Relaxed structures: In3Al2As5

In In3Al2As5, one In atom in 9 (site 2 of 2) was replaced by Si or Ge. All runs used one cell of 30 atoms, in which the atoms and the lattice relaxed.

In3Al2As5 (I-4m2), relaxed in r2SCAN+D3(BJ):
{"group": "I-4m2", "cell": {"a": 4.17, "c": 29.596}, "sites": [["Al", "4f", 0, 0.5, 0.5457], ["As", "2a", 0, 0, 0], ["As", "4e", 0, 0, 0.197], ["As", "4e", 0, 0, 0.4094], ["In", "2d", 0, 0.5, 0.75], ["In", "4f", 0, 0.5, 0.1441]]}

Si substituting for In (site 2 of 2) in In3Al2As5 (I-4m2), 1 in 9, relaxed in r2SCAN:
{"group": "F222", "cell": {"a": 5.905, "b": 17.704, "c": 29.632}, "sites": [["Al", "8g", 0, 0, 0.2041], ["Al", "16k", 0.0005, 0.1672, 0.2962], ["As", "4d", 0.25, 0.25, 0.75], ["As", "8h", 0.25, 0.25, 0.1577], ["As", "8h", 0.25, 0.25, 0.5527], ["As", "8i", 0.25, 0.084, 0.25], ["As", "16k", 0.2313, 0.0772, 0.0487], ["As", "16k", 0.2471, 0.0828, 0.6587], ["In", "8f", 0, 0.1646, 0.5], ["In", "8g", 0, 0, 0.3963], ["In", "16k", 0.002, 0.1649, 0.8951], ["Si", "4a", 0, 0, 0]]}

Si substituting for In (site 2 of 2) in In3Al2As5 (I-4m2), 1 in 9, relaxed in PBEsol (doubtful: it relaxed to a cell whose proportions differ from the given one's by over 8%):
{"group": "F222", "cell": {"a": 5.897, "b": 17.666, "c": 29.459}, "sites": [["Al", "8g", 0, 0, 0.2041], ["Al", "16k", 0.0008, 0.1675, 0.2963], ["As", "4d", 0.25, 0.25, 0.75], ["As", "8h", 0.25, 0.25, 0.1572], ["As", "8h", 0.25, 0.25, 0.5526], ["As", "8i", 0.25, 0.0842, 0.25], ["As", "16k", 0.2307, 0.0772, 0.0486], ["As", "16k", 0.2462, 0.0826, 0.6586], ["In", "8f", 0, 0.1646, 0.5], ["In", "8g", 0, 0, 0.3965], ["In", "16k", 0.0031, 0.1646, 0.8951], ["Si", "4a", 0, 0, 0]]}

Si substituting for In (site 2 of 2) in In3Al2As5 (I-4m2), 1 in 9, relaxed in HSE06:
{"group": "F222", "cell": {"a": 5.909, "b": 17.718, "c": 29.616}, "sites": [["Al", "8g", 0, 0, 0.2041], ["Al", "16k", 0.0005, 0.1672, 0.2962], ["As", "4d", 0.25, 0.25, 0.75], ["As", "8h", 0.25, 0.25, 0.1575], ["As", "8h", 0.25, 0.25, 0.5526], ["As", "8i", 0.25, 0.084, 0.25], ["As", "16k", 0.2316, 0.0773, 0.0488], ["As", "16k", 0.247, 0.0828, 0.6585], ["In", "8f", 0, 0.1645, 0.5], ["In", "8g", 0, 0, 0.3964], ["In", "16k", 0.0022, 0.165, 0.8951], ["Si", "4a", 0, 0, 0]]}

Ge substituting for In (site 2 of 2) in In3Al2As5 (I-4m2), 1 in 9, relaxed in r2SCAN:
{"group": "F222", "cell": {"a": 5.912, "b": 17.74, "c": 29.736}, "sites": [["Al", "8g", 0, 0, 0.2957], ["Al", "16k", 0.0001, 0.1668, 0.7959], ["As", "4c", 0.25, 0.25, 0.25], ["As", "8h", 0.25, 0.25, 0.0528], ["As", "8h", 0.25, 0.25, 0.6587], ["As", "8i", 0.25, 0.0836, 0.75], ["As", "16k", 0.2413, 0.0805, 0.5511], ["As", "16k", 0.2491, 0.0831, 0.1591], ["Ge", "4b", 0, 0, 0.5], ["In", "8f", 0, 0.1653, 0], ["In", "8g", 0, 0, 0.1049], ["In", "16k", 0.0007, 0.166, 0.3945]]}

Ge substituting for In (site 2 of 2) in In3Al2As5 (I-4m2), 1 in 9, relaxed in PBEsol (doubtful: it relaxed to a cell whose proportions differ from the given one's by over 8%):
{"group": "F222", "cell": {"a": 5.903, "b": 17.708, "c": 29.616}, "sites": [["Al", "8g", 0, 0, 0.2958], ["Al", "16k", 0.0001, 0.1669, 0.796], ["As", "4c", 0.25, 0.25, 0.25], ["As", "8h", 0.25, 0.25, 0.0527], ["As", "8h", 0.25, 0.25, 0.6584], ["As", "8i", 0.25, 0.0837, 0.75], ["As", "16k", 0.2409, 0.0804, 0.5509], ["As", "16k", 0.2488, 0.083, 0.1589], ["Ge", "4b", 0, 0, 0.5], ["In", "8f", 0, 0.1655, 0], ["In", "8g", 0, 0, 0.1047], ["In", "16k", 0.0009, 0.1658, 0.3946]]}

Ge substituting for In (site 2 of 2) in In3Al2As5 (I-4m2), 1 in 9, relaxed in r2SCAN+D3(BJ):
{"group": "F222", "cell": {"a": 5.884, "b": 17.656, "c": 29.594}, "sites": [["Al", "8g", 0, 0, 0.2043], ["Al", "16k", 0.0001, 0.1668, 0.2959], ["As", "4d", 0.25, 0.25, 0.75], ["As", "8h", 0.25, 0.25, 0.1588], ["As", "8h", 0.25, 0.25, 0.5528], ["As", "8i", 0.25, 0.0836, 0.25], ["As", "16k", 0.2412, 0.0804, 0.0511], ["As", "16k", 0.249, 0.0831, 0.6591], ["Ge", "4a", 0, 0, 0], ["In", "8f", 0, 0.1653, 0.5], ["In", "8g", 0, 0, 0.3951], ["In", "16k", 0.0006, 0.1659, 0.8945]]}

Ge substituting for In (site 2 of 2) in In3Al2As5 (I-4m2), 1 in 9, relaxed in HSE06:
{"group": "F222", "cell": {"a": 5.918, "b": 17.753, "c": 29.722}, "sites": [["Al", "8g", 0, 0, 0.2042], ["Al", "16k", 0.0001, 0.1668, 0.296], ["As", "4d", 0.25, 0.25, 0.75], ["As", "8h", 0.25, 0.25, 0.1585], ["As", "8h", 0.25, 0.25, 0.5527], ["As", "8i", 0.25, 0.0836, 0.25], ["As", "16k", 0.2414, 0.0805, 0.051], ["As", "16k", 0.249, 0.0831, 0.6589], ["Ge", "4a", 0, 0, 0], ["In", "8f", 0, 0.1654, 0.5], ["In", "8g", 0, 0, 0.3952], ["In", "16k", 0.0009, 0.166, 0.8946]]}
